Computed properties of MoPt2Se4STe (Cm)

MoPt2Se4STe was built from TaPt2Se5Te (Cm; itself made from PtSe2 by substitution) by replacing 20% of the Se by S in an ordered pattern, then replacing Ta by Mo.

VASP relaxed the cell in r2SCAN, with PBE PAW potentials (S, Se, Mo_sv, Te, Pt), a 450 eV cutoff, Gaussian smearing of 0.1 eV. That geometry also served for the hybrid HSE06 (VASP). A copy was also relaxed with PBEsol (GPAW).

Computing times, on virtual CPUs of a shared AMD EPYC server
Method | k-points | One run
r2SCAN (VASP) | 9×9×4 | not given
r2SCAN (GPAW) | 9×9×4 | 6.7 min on 8 CPUs
PBEsol (GPAW) | 9×9×4 | 2.6 min on 8 CPUs
HLE17 (VASP) | 9×9×4 | not given
HSE06 (VASP) | 8×8×4 | not given
One run is the wall time to compute the 9-atom cell from scratch, at fixed geometry with those k-points, plus any analysis of its bands, orbitals and charges, which differs between methods. HSE06 (VASP) takes its exact exchange from every second k-point along each axis.

A machine-learned potential finds that this structure, once disturbed, distorts and gains at least 35 meV per atom. The formation energy's elemental references include the S8 molecule. HSE06 tends to make a metal's bands too wide and its moments too large, so a GGA is often nearer to measurement. The density of states is a broadened average over interpolated bands, and can be 20% or more from the value at the Fermi level itself.

Monoclinic, Cm (No. 8), with a = 13.301 Å, b = 3.587 Å, c = 8.597 Å, β = 104.8°
S 2a (0.2820, 0, 0.391)
Se 2a (0.0210, 0, 0.303), 2a (0.9853, 0, 0.618), 2a (0.6239, 0, 0.035), 2a (0.3587, 0, 0.972)
Te 2a (0.7094, 0, 0.663)
Mo 2a (0.3722, 0, 0.691)
Pt 2a (0.9900, 0, 0.979), 2a (0.6576, 0, 0.347)

Property | Method and value
Formation energy (eV/atom) | r2SCAN gives −0.336, PBEsol gives −0.320
Volume per atom (Å³) | r2SCAN gives 22.03, PBEsol gives 20.37
Density of states at E_F (states/eV per atom) | r2SCAN gives 0.32, HSE06 gives 0.19, PBEsol gives 0.43

It has no band gap in r2SCAN, and the states at the Fermi level are mainly Mo d and Pt d. It has none in HSE06 either. The machine-learned potential SevenNet-0 has no result, as it relaxes the crystal to another structure.